Relaxed structures: MgLaSn2

In MgLaSn2, one La atom in 8 (12-fold site) was replaced by Sr, Y or Ce. All runs used one cell of 32 atoms, in which the atoms and the lattice relaxed.

MgLaSn2 (I-42m), relaxed in r2SCAN:
{"group": "I-42m", "cell": {"a": 8.369, "c": 12.547}, "sites": [["La", "4d", 0, 0.5, 0.25], ["La", "4e", 0, 0, 0.1591], ["Mg", "8i", 0.1646, 0.1646, 0.3997], ["Sn", "8f", 0, 0.3248, 0], ["Sn", "8i", 0.1914, 0.1914, 0.653]]}

MgLaSn2 (I-42m), relaxed in PBEsol:
{"group": "I-42m", "cell": {"a": 8.273, "c": 12.397}, "sites": [["La", "4d", 0, 0.5, 0.25], ["La", "4e", 0, 0, 0.159], ["Mg", "8i", 0.1656, 0.1656, 0.3958], ["Sn", "8f", 0, 0.3227, 0], ["Sn", "8i", 0.1936, 0.1936, 0.6547]]}

MgLaSn2 (I-42m), relaxed in HSE06:
{"group": "I-42m", "cell": {"a": 8.347, "c": 12.51}, "sites": [["La", "4d", 0, 0.5, 0.25], ["La", "4e", 0, 0, 0.1593], ["Mg", "8i", 0.1646, 0.1646, 0.3976], ["Sn", "8f", 0, 0.3244, 0], ["Sn", "8i", 0.1924, 0.1924, 0.6533]]}

MgLaSn2 (I-42m), relaxed in HISS:
{"group": "I-42m", "cell": {"a": 8.342, "c": 12.502}, "sites": [["La", "4d", 0, 0.5, 0.25], ["La", "4e", 0, 0, 0.1592], ["Mg", "8i", 0.1646, 0.1646, 0.3981], ["Sn", "8f", 0, 0.3256, 0], ["Sn", "8i", 0.1923, 0.1923, 0.6528]]}

Sr substituting for La (12-fold site) in MgLaSn2 (I-42m), 1 in 8, relaxed in r2SCAN:
{"group": "P-4", "cell": {"a": 8.37, "c": 12.587}, "sites": [["La", "1a", 0, 0, 0], ["La", "1b", 0, 0, 0.5], ["La", "1c", 0.5, 0.5, 0], ["La", "2g", 0, 0.5, 0.0905], ["La", "2g", 0, 0.5, 0.4106], ["Mg", "4h", 0.1645, 0.3362, 0.8509], ["Mg", "4h", 0.1668, 0.6656, 0.65], ["Sn", "4h", 0.0031, 0.8248, 0.2509], ["Sn", "4h", 0.1886, 0.3081, 0.599], ["Sn", "4h", 0.192, 0.6922, 0.9033], ["Sn", "4h", 0.3244, 0.5021, 0.2488], ["Sr", "1d", 0.5, 0.5, 0.5]]}

Sr substituting for La (12-fold site) in MgLaSn2 (I-42m), 1 in 8, relaxed in PBEsol:
{"group": "P-4", "cell": {"a": 8.278, "c": 12.421}, "sites": [["La", "1a", 0, 0, 0], ["La", "1b", 0, 0, 0.5], ["La", "1c", 0.5, 0.5, 0], ["La", "2g", 0, 0.5, 0.0902], ["La", "2g", 0, 0.5, 0.41], ["Mg", "4h", 0.1653, 0.3348, 0.8543], ["Mg", "4h", 0.1677, 0.6667, 0.6451], ["Sn", "4h", 0.0015, 0.8225, 0.2505], ["Sn", "4h", 0.1913, 0.306, 0.5969], ["Sn", "4h", 0.1944, 0.6945, 0.905], ["Sn", "4h", 0.3222, 0.5018, 0.2487], ["Sr", "1d", 0.5, 0.5, 0.5]]}

Sr substituting for La (12-fold site) in MgLaSn2 (I-42m), 1 in 8, relaxed in HSE06:
{"group": "P-4", "cell": {"a": 8.35, "c": 12.549}, "sites": [["La", "1a", 0, 0, 0], ["La", "1b", 0, 0, 0.5], ["La", "1c", 0.5, 0.5, 0], ["La", "2g", 0, 0.5, 0.09], ["La", "2g", 0, 0.5, 0.4106], ["Mg", "4h", 0.1648, 0.3361, 0.8529], ["Mg", "4h", 0.1668, 0.666, 0.6473], ["Sn", "4h", 0.0032, 0.8243, 0.2508], ["Sn", "4h", 0.1898, 0.3072, 0.5985], ["Sn", "4h", 0.1931, 0.6933, 0.9036], ["Sn", "4h", 0.3239, 0.5015, 0.2487], ["Sr", "1d", 0.5, 0.5, 0.5]]}

Sr substituting for La (12-fold site) in MgLaSn2 (I-42m), 1 in 8, relaxed in HISS:
{"group": "P-4", "cell": {"a": 8.342, "c": 12.546}, "sites": [["La", "1a", 0, 0, 0], ["La", "1b", 0, 0, 0.5], ["La", "1c", 0.5, 0.5, 0], ["La", "2g", 0, 0.5, 0.0903], ["La", "2g", 0, 0.5, 0.4106], ["Mg", "4h", 0.1648, 0.3364, 0.8526], ["Mg", "4h", 0.1666, 0.6658, 0.6482], ["Sn", "4h", 0.0041, 0.8254, 0.251], ["Sn", "4h", 0.19, 0.3072, 0.5989], ["Sn", "4h", 0.193, 0.6932, 0.9031], ["Sn", "4h", 0.3251, 0.5015, 0.2488], ["Sr", "1d", 0.5, 0.5, 0.5]]}

Y substituting for La (12-fold site) in MgLaSn2 (I-42m), 1 in 8, relaxed in r2SCAN:
{"group": "P-4", "cell": {"a": 8.349, "c": 12.47}, "sites": [["La", "1a", 0, 0, 0], ["La", "1b", 0, 0, 0.5], ["La", "1c", 0.5, 0.5, 0], ["La", "2g", 0, 0.5, 0.0913], ["La", "2g", 0, 0.5, 0.4086], ["Mg", "4h", 0.1635, 0.3339, 0.8485], ["Mg", "4h", 0.1696, 0.6634, 0.6445], ["Sn", "4h", 0.0071, 0.1751, 0.2499], ["Sn", "4h", 0.1909, 0.6907, 0.902], ["Sn", "4h", 0.1972, 0.3093, 0.5925], ["Sn", "4h", 0.3259, 0.5047, 0.2531], ["Y", "1d", 0.5, 0.5, 0.5]]}

Y substituting for La (12-fold site) in MgLaSn2 (I-42m), 1 in 8, relaxed in PBEsol:
{"group": "P-4", "cell": {"a": 8.252, "c": 12.331}, "sites": [["La", "1a", 0, 0, 0], ["La", "1b", 0, 0, 0.5], ["La", "1c", 0.5, 0.5, 0], ["La", "2g", 0, 0.5, 0.0916], ["La", "2g", 0, 0.5, 0.4087], ["Mg", "4h", 0.1651, 0.3336, 0.8526], ["Mg", "4h", 0.1674, 0.6638, 0.6427], ["Sn", "4h", 0.0042, 0.1773, 0.2504], ["Sn", "4h", 0.1932, 0.6929, 0.9039], ["Sn", "4h", 0.1992, 0.3071, 0.5913], ["Sn", "4h", 0.3237, 0.5022, 0.2525], ["Y", "1d", 0.5, 0.5, 0.5]]}

Y substituting for La (12-fold site) in MgLaSn2 (I-42m), 1 in 8, relaxed in HSE06:
{"group": "P-4", "cell": {"a": 8.325, "c": 12.446}, "sites": [["La", "1a", 0, 0, 0], ["La", "1b", 0, 0, 0.5], ["La", "1c", 0.5, 0.5, 0], ["La", "2g", 0, 0.5, 0.0911], ["La", "2g", 0, 0.5, 0.4088], ["Mg", "4h", 0.1638, 0.3341, 0.8508], ["Mg", "4h", 0.168, 0.663, 0.6435], ["Sn", "4h", 0.0066, 0.1756, 0.25], ["Sn", "4h", 0.192, 0.6918, 0.9025], ["Sn", "4h", 0.1981, 0.3082, 0.5925], ["Sn", "4h", 0.3253, 0.5044, 0.2528], ["Y", "1d", 0.5, 0.5, 0.5]]}

Y substituting for La (12-fold site) in MgLaSn2 (I-42m), 1 in 8, relaxed in HISS:
{"group": "P-4", "cell": {"a": 8.32, "c": 12.437}, "sites": [["La", "1a", 0, 0, 0], ["La", "1b", 0, 0, 0.5], ["La", "1c", 0.5, 0.5, 0], ["La", "2g", 0, 0.5, 0.0912], ["La", "2g", 0, 0.5, 0.4087], ["Mg", "4h", 0.1633, 0.3336, 0.8502], ["Mg", "4h", 0.1688, 0.6627, 0.6436], ["Sn", "4h", 0.0086, 0.1744, 0.2497], ["Sn", "4h", 0.1919, 0.6918, 0.9021], ["Sn", "4h", 0.1982, 0.3083, 0.5927], ["Sn", "4h", 0.3265, 0.506, 0.2532], ["Y", "1d", 0.5, 0.5, 0.5]]}
